Crystal record: In2Ga4PSb5 (Pm)

This crystal was built from In2Ga4PAs5 (Pm; itself made from GaAs by substitution) by replacing As by Sb.

PBE: plane-wave DFT (VASP), gave the structure
SevenNet-l3i5: machine-learned potential, relaxed for itself

Computing times, on virtual CPUs of a shared server
Method | k-points | One run
PBE (VASP) | 4×6×3 | 3.1 min on 4 CPUs
SevenNet-l3i5 | n/a | under 1 s on 1 CPU
One run is the wall time to compute the 12-atom cell from scratch, at fixed geometry with those k-points, plus any analysis of its bands, orbitals and charges, which differs between methods.

The formation energy's elemental references include orthorhombic P.

Property | PBE | SevenNet-l3i5
Formation energy (eV/atom) | −0.155 | −0.156
Volume per atom (Å³) | 30.37 | 30.11
Bulk modulus (GPa) | n/a | 37

It has no band gap in PBE.

At 0 K, SevenNet-l3i5 finds no imaginary vibration in a supercell of 24 atoms.

data_In2Ga4PSb5
_symmetry_space_group_name_H-M 'Pm'
_symmetry_Int_Tables_number 6
_cell_length_a 7.654
_cell_length_b 4.414
_cell_length_c 10.785
_cell_angle_alpha 90
_cell_angle_beta 90.16
_cell_angle_gamma 90
loop_
_atom_site_label
_atom_site_fract_x
_atom_site_fract_y
_atom_site_fract_z
P1 0.986 0 0.7616
Ga1 0.9916 0 0.9859
Ga2 0.503 0.5 0.995
Ga3 0.6915 0 0.6743
Ga4 0.8335 0.5 0.3278
Sb1 0.5145 0.5 0.7484
Sb2 0.6844 0 0.4216
Sb3 0.8334 0.5 0.0784
Sb4 0.1514 0.5 0.4221
Sb5 0.3286 0 0.0674
In1 0.1454 0.5 0.6853
In2 0.3365 0 0.3321